Relaxed structures: TiC

A uniaxial stress strained TiC along [001]. Positive strain is tensile. The atoms and the rest of the lattice relaxed, so that the only stress is the imposed one.

TiC (Fm-3m), relaxed in r2SCAN+rVV10 (our DFT code):
{"group": "Fm-3m", "cell": {"a": 4.321}, "sites": [["C", "4b", 0, 0, 0.5], ["Ti", "4a", 0, 0, 0]]}

TiC (Fm-3m), relaxed in HSE03 (our DFT code):
{"group": "Fm-3m", "cell": {"a": 4.307}, "sites": [["C", "4b", 0, 0, 0.5], ["Ti", "4a", 0, 0, 0]]}

TiC (Fm-3m), -1.5% uniaxial strain along [001], relaxed in r2SCAN (our DFT code):
{"group": "I4/mmm", "cell": {"a": 3.07, "c": 4.263}, "sites": [["C", "2b", 0, 0, 0.5], ["Ti", "2a", 0, 0, 0]]}

TiC (Fm-3m), -1.5% uniaxial strain along [001], relaxed in PBEsol (our DFT code):
{"group": "I4/mmm", "cell": {"a": 3.045, "c": 4.229}, "sites": [["C", "2b", 0, 0, 0.5], ["Ti", "2a", 0, 0, 0]]}

TiC (Fm-3m), -1.5% uniaxial strain along [001], relaxed in AM05 (VASP):
{"group": "I4/mmm", "cell": {"a": 3.041, "c": 4.225}, "sites": [["C", "2b", 0, 0, 0.5], ["Ti", "2a", 0, 0, 0]]}

TiC (Fm-3m), -1.5% uniaxial strain along [001], relaxed in r2SCAN+rVV10 (our DFT code):
{"group": "I4/mmm", "cell": {"a": 3.064, "c": 4.256}, "sites": [["C", "2b", 0, 0, 0.5], ["Ti", "2a", 0, 0, 0]]}

TiC (Fm-3m), -1.5% uniaxial strain along [001], relaxed in HSE03 (our DFT code):
{"group": "I4/mmm", "cell": {"a": 3.055, "c": 4.243}, "sites": [["C", "2b", 0, 0, 0.5], ["Ti", "2a", 0, 0, 0]]}

TiC (Fm-3m), -1.5% uniaxial strain along [001], relaxed in HSE06 (our DFT code):
{"group": "I4/mmm", "cell": {"a": 3.054, "c": 4.241}, "sites": [["C", "2b", 0, 0, 0.5], ["Ti", "2a", 0, 0, 0]]}

TiC (Fm-3m), -1.5% uniaxial strain along [001], relaxed in LDA (CP2K):
{"group": "I4/mmm", "cell": {"a": 3.019, "c": 4.193}, "sites": [["C", "2b", 0, 0, 0.5], ["Ti", "2a", 0, 0, 0]]}

TiC (Fm-3m), -0.75% uniaxial strain along [001], relaxed in r2SCAN (our DFT code):
{"group": "I4/mmm", "cell": {"a": 3.065, "c": 4.295}, "sites": [["C", "2b", 0, 0, 0.5], ["Ti", "2a", 0, 0, 0]]}

TiC (Fm-3m), -0.75% uniaxial strain along [001], relaxed in PBEsol (our DFT code):
{"group": "I4/mmm", "cell": {"a": 3.04, "c": 4.261}, "sites": [["C", "2b", 0, 0, 0.5], ["Ti", "2a", 0, 0, 0]]}

TiC (Fm-3m), -0.75% uniaxial strain along [001], relaxed in AM05 (VASP):
{"group": "I4/mmm", "cell": {"a": 3.037, "c": 4.257}, "sites": [["C", "2b", 0, 0, 0.5], ["Ti", "2a", 0, 0, 0]]}

TiC (Fm-3m), -0.75% uniaxial strain along [001], relaxed in r2SCAN+rVV10 (our DFT code):
{"group": "I4/mmm", "cell": {"a": 3.06, "c": 4.288}, "sites": [["C", "2b", 0, 0, 0.5], ["Ti", "2a", 0, 0, 0]]}

TiC (Fm-3m), -0.75% uniaxial strain along [001], relaxed in HSE03 (our DFT code):
{"group": "I4/mmm", "cell": {"a": 3.05, "c": 4.275}, "sites": [["C", "2b", 0, 0, 0.5], ["Ti", "2a", 0, 0, 0]]}

TiC (Fm-3m), -0.75% uniaxial strain along [001], relaxed in HSE06 (our DFT code):
{"group": "I4/mmm", "cell": {"a": 3.049, "c": 4.273}, "sites": [["C", "2b", 0, 0, 0.5], ["Ti", "2a", 0, 0, 0]]}

TiC (Fm-3m), -0.75% uniaxial strain along [001], relaxed in LDA (CP2K):
{"group": "I4/mmm", "cell": {"a": 3.014, "c": 4.225}, "sites": [["C", "2b", 0, 0, 0.5], ["Ti", "2a", 0, 0, 0]]}

TiC (Fm-3m), +0.75% uniaxial strain along [001], relaxed in r2SCAN (our DFT code):
{"group": "I4/mmm", "cell": {"a": 3.056, "c": 4.36}, "sites": [["C", "2b", 0, 0, 0.5], ["Ti", "2a", 0, 0, 0]]}

TiC (Fm-3m), +0.75% uniaxial strain along [001], relaxed in PBEsol (our DFT code):
{"group": "I4/mmm", "cell": {"a": 3.031, "c": 4.325}, "sites": [["C", "2b", 0, 0, 0.5], ["Ti", "2a", 0, 0, 0]]}

TiC (Fm-3m), +0.75% uniaxial strain along [001], relaxed in AM05 (VASP):
{"group": "I4/mmm", "cell": {"a": 3.029, "c": 4.321}, "sites": [["C", "2b", 0, 0, 0.5], ["Ti", "2a", 0, 0, 0]]}

TiC (Fm-3m), +0.75% uniaxial strain along [001], relaxed in r2SCAN+rVV10 (our DFT code):
{"group": "I4/mmm", "cell": {"a": 3.051, "c": 4.353}, "sites": [["C", "2b", 0, 0, 0.5], ["Ti", "2a", 0, 0, 0]]}

TiC (Fm-3m), +0.75% uniaxial strain along [001], relaxed in HSE03 (our DFT code):
{"group": "I4/mmm", "cell": {"a": 3.041, "c": 4.339}, "sites": [["C", "2b", 0, 0, 0.5], ["Ti", "2a", 0, 0, 0]]}

TiC (Fm-3m), +0.75% uniaxial strain along [001], relaxed in HSE06 (our DFT code):
{"group": "I4/mmm", "cell": {"a": 3.04, "c": 4.337}, "sites": [["C", "2b", 0, 0, 0.5], ["Ti", "2a", 0, 0, 0]]}

TiC (Fm-3m), +0.75% uniaxial strain along [001], relaxed in LDA (CP2K):
{"group": "I4/mmm", "cell": {"a": 3.006, "c": 4.289}, "sites": [["C", "2b", 0, 0, 0.5], ["Ti", "2a", 0, 0, 0]]}

TiC (Fm-3m), +1.5% uniaxial strain along [001], relaxed in r2SCAN (our DFT code):
{"group": "I4/mmm", "cell": {"a": 3.051, "c": 4.393}, "sites": [["C", "2b", 0, 0, 0.5], ["Ti", "2a", 0, 0, 0]]}

TiC (Fm-3m), +1.5% uniaxial strain along [001], relaxed in PBEsol (our DFT code):
{"group": "I4/mmm", "cell": {"a": 3.027, "c": 4.358}, "sites": [["C", "2b", 0, 0, 0.5], ["Ti", "2a", 0, 0, 0]]}

TiC (Fm-3m), +1.5% uniaxial strain along [001], relaxed in AM05 (VASP):
{"group": "I4/mmm", "cell": {"a": 3.025, "c": 4.354}, "sites": [["C", "2b", 0, 0, 0.5], ["Ti", "2a", 0, 0, 0]]}

TiC (Fm-3m), +1.5% uniaxial strain along [001], relaxed in TM (VASP):
{"group": "I4/mmm", "cell": {"a": 3.047, "c": 4.388}, "sites": [["C", "2b", 0, 0, 0.5], ["Ti", "2a", 0, 0, 0]]}

TiC (Fm-3m), +1.5% uniaxial strain along [001], relaxed in r2SCAN+rVV10 (our DFT code):
{"group": "I4/mmm", "cell": {"a": 3.047, "c": 4.386}, "sites": [["C", "2b", 0, 0, 0.5], ["Ti", "2a", 0, 0, 0]]}

TiC (Fm-3m), +1.5% uniaxial strain along [001], relaxed in HSE03 (our DFT code):
{"group": "I4/mmm", "cell": {"a": 3.037, "c": 4.372}, "sites": [["C", "2b", 0, 0, 0.5], ["Ti", "2a", 0, 0, 0]]}

TiC (Fm-3m), +1.5% uniaxial strain along [001], relaxed in HSE06 (our DFT code):
{"group": "I4/mmm", "cell": {"a": 3.035, "c": 4.37}, "sites": [["C", "2b", 0, 0, 0.5], ["Ti", "2a", 0, 0, 0]]}

TiC (Fm-3m), +1.5% uniaxial strain along [001], relaxed in LDA (CP2K):
{"group": "I4/mmm", "cell": {"a": 3.002, "c": 4.321}, "sites": [["C", "2b", 0, 0, 0.5], ["Ti", "2a", 0, 0, 0]]}

TiC (Fm-3m), +1.5% uniaxial strain along [001], other dimensions held, relaxed in r2SCAN (our DFT code):
{"group": "I4/mmm", "cell": {"a": 3.06, "c": 4.393}, "sites": [["C", "2b", 0, 0, 0.5], ["Ti", "2a", 0, 0, 0]]}

TiC (Fm-3m), +1.5% uniaxial strain along [001], other dimensions held, relaxed in PBEsol (our DFT code):
{"group": "I4/mmm", "cell": {"a": 3.036, "c": 4.358}, "sites": [["C", "2b", 0, 0, 0.5], ["Ti", "2a", 0, 0, 0]]}

TiC (Fm-3m), +1.5% uniaxial strain along [001], other dimensions held, relaxed in AM05 (VASP):
{"group": "I4/mmm", "cell": {"a": 3.033, "c": 4.354}, "sites": [["C", "2b", 0, 0, 0.5], ["Ti", "2a", 0, 0, 0]]}

TiC (Fm-3m), +1.5% uniaxial strain along [001], other dimensions held, relaxed in r2SCAN+rVV10 (our DFT code):
{"group": "I4/mmm", "cell": {"a": 3.055, "c": 4.386}, "sites": [["C", "2b", 0, 0, 0.5], ["Ti", "2a", 0, 0, 0]]}

TiC (Fm-3m), +1.5% uniaxial strain along [001], other dimensions held, relaxed in HSE03 (our DFT code):
{"group": "I4/mmm", "cell": {"a": 3.046, "c": 4.372}, "sites": [["C", "2b", 0, 0, 0.5], ["Ti", "2a", 0, 0, 0]]}

TiC (Fm-3m), +1.5% uniaxial strain along [001], other dimensions held, relaxed in HSE06 (our DFT code):
{"group": "I4/mmm", "cell": {"a": 3.044, "c": 4.37}, "sites": [["C", "2b", 0, 0, 0.5], ["Ti", "2a", 0, 0, 0]]}

TiC (Fm-3m), +1.5% uniaxial strain along [001], other dimensions held, relaxed in LDA (CP2K):
{"group": "I4/mmm", "cell": {"a": 3.01, "c": 4.321}, "sites": [["C", "2b", 0, 0, 0.5], ["Ti", "2a", 0, 0, 0]]}
